Computed properties of ICl3F12 (Cm)

This crystal was built from BrF3 (Cmc21) by replacing Br by I, then replacing 75% of the I by Cl in an ordered pattern.

Structure relaxed by rev-vdW-DF2 in the program VASP. Relaxed separately: the machine-learned potential PET-MAD-S 1.6+D3(BJ).

Computing times, on virtual CPUs of a shared Intel Xeon server
Method | k-points | One run
rev-vdW-DF2 (VASP) | 5×5×5 | 4.4 min on 16 CPUs
PET-MAD-S 1.6+D3(BJ) | n/a | under 1 s on 1 CPU
One run is the wall time to compute the 16-atom cell from scratch, at fixed geometry with those k-points, plus any analysis of its bands, orbitals and charges, which differs between methods.

Spin-orbit coupling is left out of the properties listed below, though the crystal holds I. The formation energy's elemental references include the I2 molecule.

The crystal is monoclinic (Cm). Its primitive cell in extended XYZ format, in Å:
16
Lattice="0 -5.2945 0 0.1245 0 7.3816 -6.3691 2.6472 -3.7974" pbc="T T T"
F -0.621 -2.647 4.158
F -0.525 0 0.583
F -3.718 -2.647 3.215
F -3.938 0 -0.592
F -3.247 -2.647 -1.79
F -3.287 0 1.782
F -0.036 -2.647 1.783
F -6.124 -2.647 1.562
F -5.482 -2.647 -0.973
F -5.503 0 2.663
F -2.27 -2.647 0.954
F -2.225 0 4.361
Cl -1.515 -2.647 2.507
Cl -4.745 -2.647 -2.518
Cl -4.793 0 1.119
I -1.484 0 6.176

I has 4 F at 1.91 to 2.41 Å; Cl has 3 F at 1.65 to 1.91 Å.

Property | rev-vdW-DF2 | PET-MAD-S 1.6+D3(BJ)
Band gap (eV) | 1.41 | n/a
Formation energy (eV/atom) | −0.925 | −0.911
Volume per atom (Å³) | 15.40 | 15.16

In rev-vdW-DF2 the gap is indirect; the valence edge is mainly I p and F p; the conduction edge is mainly Cl p and F p.

At 0 K, PET-MAD-S 1.6+D3(BJ) finds almost no stiffness against one strain. Its rev-vdW-DF2 energy of mixing from IF3 and ClF3 in the Cmc21 structure is +7 meV/atom.